Crystal record: Ti3Nb2AlRu6 (C2/m)

This crystal was modelled from TiRu (Pm-3m) by replacing 50% of the Ti by Nb in an ordered pattern, then replacing 33.3% of the Nb by Al in an ordered pattern.

r2SCAN: meta-GGA DFT (our DFT code), gave the structure
HSE06: hybrid DFT (our DFT code), relaxed for itself
PBEsol: plane-wave DFT (our DFT code), relaxed for itself

Computing times, on virtual CPUs of a shared AMD EPYC server
Method | k-points | One run
r2SCAN (our DFT code) | 6×6×5 | 1.9 min on 1 CPU
r2SCAN (VASP) | 6×6×5 | not given
PBEsol (our DFT code) | 6×6×5 | 66 s on 1 CPU
revTPSS (VASP) | 6×6×5 | not given
HISS (our DFT code) | 6×6×5 | 2.3 min on 6 CPUs
HSE06 (our DFT code) | 6×6×5 | 1.7 min on 8 CPUs
One run is the wall time to compute the 12-atom cell from scratch, at fixed geometry with those k-points, plus any analysis of its bands, orbitals and charges, which differs between methods.

HSE06 tends to make a metal's bands too wide and its moments too large, so a GGA is often nearer to measurement. The density of states is a broadened average over interpolated bands, and can be 20% or more from the value at the Fermi level itself.

data_Ti3Nb2AlRu6
_symmetry_space_group_name_H-M 'C2/m'
_symmetry_Int_Tables_number 12
_cell_length_a 8.727
_cell_length_b 6.176
_cell_length_c 6.904
_cell_angle_alpha 90
_cell_angle_beta 108.5
_cell_angle_gamma 90
loop_
_atom_site_label
_atom_site_fract_x
_atom_site_fract_y
_atom_site_fract_z
Ti1 0.1641 0 0.1732
Ti2 0 0.5 0.5
Al1 0 0 0.5
Nb1 0.6718 0 0.1708
Ru1 0.4171 0.2503 0.1669
Ru2 0.25 0.25 0.5

At 0 K, r2SCAN finds no imaginary vibration at the zone centre. Its r2SCAN energy of mixing from TiNbRu2 and TiAlRu2 in the P4/mmm structure is −71 meV/atom.

Formation energy (eV/atom): r2SCAN gives −0.703, HSE06 gives −0.861, PBEsol gives −0.613
Volume per atom (Å³): r2SCAN gives 14.70, HSE06 gives 14.51, PBEsol gives 14.44
Bulk modulus (GPa): PBEsol gives 242
Density of states within 0.4 eV of E_F (states/eV per atom): r2SCAN gives 0.42, HSE06 gives 0.22, PBEsol gives 0.47
Shear modulus (GPa): PBEsol gives 116
Debye temperature from elasticity (K): PBEsol gives 484

It has no band gap in r2SCAN, and the states at the Fermi level are mainly Ti d, Ru d and Nb d. It has none in HISS or HSE06 either.